Cubic Th4As3P from first principles

This crystal was built from ThSb (Pm-3m) by replacing Sb by P, then replacing 75% of the P by As in an ordered pattern.

How was it computed?
Structure relaxed by r2SCAN in a DFT program. Relaxed separately: PBEsol and the machine-learned potential PET-MAD-S 1.6.

Computing times, on virtual CPUs of a shared Intel Xeon (Granite Rapids) server
Method | k-points | One run
r2SCAN | 7×7×7 | 68 s on 1 CPU
PBEsol | 7×7×7 | 33 s on 1 CPU
PET-MAD-S 1.6 | n/a | under 1 s on 1 CPU
One run is the wall time to compute the 8-atom cell from scratch, at fixed geometry with those k-points, plus any analysis of its bands, orbitals and charges, which differs between methods.

The formation energy's elemental references include orthorhombic P. The density of states is a broadened average over interpolated bands, and can be 20% or more from the value at the Fermi level itself.

Where are the atoms?
The crystal is cubic, Im-3m (No. 229), with a = 7.258 Å. Its sites are As 6b (0, 0, 1/2); P 2a (0, 0, 0); Th 8c (1/4, 1/4, 1/4).

What does the calculation predict?
Property | r2SCAN | PBEsol | PET-MAD-S 1.6
Formation energy (eV/atom) | −1.263 | −1.171 | −1.202
Volume per atom (Å³) | 23.90 | 22.94 | 23.68
Bulk modulus (GPa) | 103 | 108 | 85
Density of states within 0.4 eV of E_F (states/eV per atom) | 0.69 | 0.70 | n/a
Shear modulus (GPa) | 37 | 48 | 13
Debye temperature from elasticity (K) | 220 | 247 | 134

It has no band gap in r2SCAN, and the states at the Fermi level are mainly Th d.

What is known of its stability?
At 0 K, PBEsol finds it unstable, with imaginary vibration at the zone centre (down to 33i cm⁻¹).